Computed properties of NaLaSnO4 (P4/nmm)

This crystal was built from NaLaTiO4 (P4/nmm) by replacing Ti by Sn.

We optimised the atoms and lattice with plane-wave r2SCAN in our DFT code, keeping the symmetry. We then ran G0W0@r2SCAN (VASP) on the result. For comparison we relaxed it with PBEsol (our DFT code).

Computing times, on virtual CPUs of a shared AMD EPYC server
Method | k-points | One run
r2SCAN (our DFT code) | 7×7×2 | 69 s on 1 CPU
PBEsol (our DFT code) | 7×7×2 | 26 s on 1 CPU
r2SCAN+D3(BJ) (our DFT code) | 7×7×2 | 28 s on 1 CPU
HSE06 (our DFT code) | 4×4×1 | 60 s on 1 CPU
DD-r2SCANH (our DFT code) | 4×4×1 | 89 s on 1 CPU
G0W0@r2SCAN (VASP) | 4×4×1 | not given
evGW0@r2SCAN (VASP) | 4×4×1 | not given
G0W0+BSE (VASP) | 6×6×2 | not given
One run is the wall time to compute the 14-atom cell from scratch, at fixed geometry with those k-points, plus any analysis of its bands, orbitals and charges, which differs between methods. One run of DD-r2SCANH (our DFT code) leaves out the run for its permittivity. The time of a method with +BSE in its name includes its semilocal bands and screening, but not the run whose gap it borrows.

The G0W0@r2SCAN gap is rough, as its basis and k-mesh aren't fully converged.

The crystal is tetragonal (P4/nmm). Its primitive cell in extended XYZ format, in Å:
14
Lattice="3.7969 0 0 0 3.7969 0 0 0 14.1417" pbc="T T T"
O 1.898 0 7.991
O 0 1.898 6.151
O 1.898 0 12.854
O 0 1.898 1.288
O 0 0 3.91
O 1.898 1.898 10.232
O 1.898 1.898 3.91
O 0 0 10.232
Na 1.898 0 0.943
Na 0 1.898 13.198
Sn 1.898 0 10.918
Sn 0 1.898 3.223
La 1.898 0 5.635
La 0 1.898 8.507

Property | r2SCAN | G0W0@r2SCAN | PBEsol
Band gap (eV) | 2.91 | 4.15 | 2.24
Formation energy (eV/atom) | −2.458 | n/a | −2.293
Volume per atom (Å³) | 14.56 | n/a | 14.46
Bulk modulus (GPa) | n/a | n/a | 107
Harmonic-mean electron mass (m_e) | 0.428 | n/a | 0.404

In r2SCAN the gap is indirect; the valence edge is mainly O p. The self-consistent evGW0@r2SCAN in the program VASP gives a band gap of 4.26 eV. WC in the program GPAW has no result, as it didn't converge within the allowed steps. Excitons were added by the Bethe-Salpeter equation (G0W0+BSE, in VASP), on r2SCAN bands moved rigidly to the gap of G0W0@r2SCAN. The equation's k-mesh and limited bands can put its refractive index 5% off, or 10% near the absorption edge. Too narrow a borrowed gap puts the excitons too low by as much, and an index too high. In G0W0+BSE, the mean refractive index at 589 nm is 1.99.

At 0 K, r2SCAN finds it unstable, with imaginary vibration at the zone centre (down to 40i cm⁻¹).